Relaxed structures: Al2O3

Shear strain was applied to Al2O3 between [010] and [100]. The strain is the decrease of the right angle between them, in hundredths of a radian. Only the atoms relaxed in the strained cells.

Al2O3 (C2/m), +1.5% shear strain between [010] and [100], relaxed in LDA (GPAW):
{"group": "P-1", "cell": {"a": 2.902, "b": 5.606, "c": 6.022, "alpha": 103.66, "beta": 103.08, "gamma": 90.21}, "sites": [["Al", "2i", 0.0867, 0.7964, 0.1827], ["Al", "2i", 0.3431, 0.6823, 0.6836], ["O", "2i", 0.1591, 0.1102, 0.3252], ["O", "2i", 0.175, 0.5648, 0.3463], ["O", "2i", 0.4956, 0.2566, 0.9906]]}

Al2O3 (C2/m), +3% shear strain between [010] and [100], relaxed in LDA (GPAW):
{"group": "P-1", "cell": {"a": 2.903, "b": 5.606, "c": 6.001, "alpha": 103.65, "beta": 102.27, "gamma": 90.42}, "sites": [["Al", "2i", 0.0821, 0.7964, 0.1828], ["Al", "2i", 0.3444, 0.6824, 0.6836], ["O", "2i", 0.1555, 0.1102, 0.3253], ["O", "2i", 0.1768, 0.5648, 0.3463], ["O", "2i", 0.4958, 0.2565, 0.9905]]}

Al2O3 (C2/m), +4.5% shear strain between [010] and [100], relaxed in LDA (GPAW):
{"group": "P-1", "cell": {"a": 2.903, "b": 5.606, "c": 5.98, "alpha": 103.65, "beta": 101.45, "gamma": 90.63}, "sites": [["Al", "2i", 0.0776, 0.7963, 0.1831], ["Al", "2i", 0.3457, 0.6825, 0.6837], ["O", "2i", 0.152, 0.1101, 0.3254], ["O", "2i", 0.1788, 0.5648, 0.3463], ["O", "2i", 0.496, 0.2563, 0.9904]]}
